Cr3NbTi2N6 (P3m1)

The starting structure is that of TiN (Fm-3m), with 1/2 of the Ti replaced by Cr and 1/6 of the Ti replaced by Nb in one ordered arrangement.

We optimised the atoms and lattice with plane-wave PBEsol in VASP, keeping the symmetry. We then ran r2SCAN (Quantum ESPRESSO) and TASK (VASP) on the result. For comparison we relaxed it with the machine-learned potential PET-OMat-S.

Computing times, on virtual CPUs of a shared Intel Xeon server
Method | k-points | One run
PBEsol (VASP) | 12×12×2 | not given
r2SCAN (Quantum ESPRESSO) | 12×12×2 | 13 min on 16 CPUs
TASK (VASP) | 12×12×2 | not given
HSE06 (VASP) | 7×7×1 | not given
PET-OMat-S | n/a | under 1 s on 1 CPU
PBEsol+DMFT (w2dynamics) | 16×16×4 | not given
One run is the wall time to compute the 12-atom cell from scratch, at fixed geometry with those k-points, plus any analysis of its bands, orbitals and charges, which differs between methods. DMFT's k-points and times are for primitive cells, which can have fewer atoms, and one run covers its bands and all the iterations of its loop.

TASK is a meta-GGA for band gaps, whose exchange depends strongly on the kinetic energy density, with LDA correlation. The density of states is a broadened average over interpolated bands, and can be 20% or more from the value at the Fermi level itself. The spins were started parallel, and another order may lie lower.

Formation energy (eV/atom): PBEsol gives −1.124, PET-OMat-S gives −0.972
Spin moment per atom (μB): PBEsol gives 0.57, r2SCAN gives 0.63, TASK gives 0.64
Volume per atom (Å³): PBEsol gives 9.10, PET-OMat-S gives 9.41
Bulk modulus (GPa): PET-OMat-S gives 232
Density of states within 0.4 eV of E_F (states/eV per atom): PBEsol gives 0.51, r2SCAN gives 0.27, TASK gives 0.28

It has no band gap in PBEsol. Dynamical mean-field theory (PBEsol+DMFT in w2dynamics; U = 5.7 eV and J = 0.7 eV on Cr d; U = 3.1 eV and J = 0.48 eV on Nb d; U = 4.6 eV and J = 0.57 eV on Ti d; a static U of 6 eV on N p) describes the paramagnet at 600 K. Such results depend on U and J, and some true Mott insulators stay metals. The paramagnet is a bad metal, in which d electrons of Cr scatter too strongly to form quasiparticles, so it has no mass enhancement. It has unscreened d moments of up to 2.4 μB.

At 0 K, PET-OMat-S finds it unstable, with imaginary vibration in a supercell of 48 atoms (down to 174i cm⁻¹).

The crystal is trigonal (P3m1). Its primitive cell in extended XYZ format, in Å:
12
Lattice="2.9803 0 0 -1.4902 2.581 0 0 0 14.1951" pbc="T T T"
N 1.49 0.86 1.328
N 0 0 3.581
N 0 1.721 5.835
N 1.49 0.86 8.24
N 0 0 10.463
N 0 1.721 13.136
Ti 0 0 0.139
Ti 0 0 7.021
Cr 0 1.721 2.417
Cr 1.49 0.86 4.778
Cr 0 1.721 9.33
Nb 1.49 0.86 11.806